Crystal record: TiNiCd (P-62m)

This crystal was derived from TiNiGa (P-62m) by replacing Ga by Cd.

The DFT code relaxed the cell in PBEsol, with the DFT code's soft PAW datasets, plane waves to 420 eV, Gaussian smearing of 0.1 eV. A copy was also relaxed with the machine-learned potential SevenNet-0 and r2SCAN.

Computing times, on virtual CPUs of a shared Intel Xeon (Granite Rapids) server
Method | k-points | One run
PBEsol | 6×6×11 | 2.1 min on 1 CPU
r2SCAN | 6×6×11 | 72 s on 1 CPU
SevenNet-0 | n/a | under 1 s on 1 CPU
One run is the wall time to compute the 9-atom cell from scratch, at fixed geometry with those k-points, plus any analysis of its bands, orbitals and charges, which differs between methods.

The cell's proportions changed by 23% as it relaxed. The density of states is a broadened average over interpolated bands, and can be 20% or more from the value at the Fermi level itself. The properties listed below are for a state with no moment on Ni.

The crystal is hexagonal (P-62m). Its primitive cell in POSCAR format:
TiNiCd
1.0
7.4279 0 0
-3.7139 6.4327 0
0 0 2.8075
Ti Ni Cd
3 3 3
Direct
0 0.6215 0.5
0.3785 0.3785 0.5
0.6215 0 0.5
0 0 0.5
0.3333 0.6667 0
0.6667 0.3333 0
0 0.2919 0
0.7081 0.7081 0
0.2919 0 0

At 0 K, SevenNet-0 finds it unstable, with imaginary vibration at the zone centre (down to 35i cm⁻¹).

Property | PBEsol | SevenNet-0 | r2SCAN
Formation energy (eV/atom) | −0.115 | −0.132 | −0.071
Volume per atom (Å³) | 14.91 | 15.84 | 15.36
Density of states at E_F (states/eV per atom) | 1.05 | n/a | 0.97

It has no band gap in PBEsol, and the states at the Fermi level are mainly Ti d and Ni d.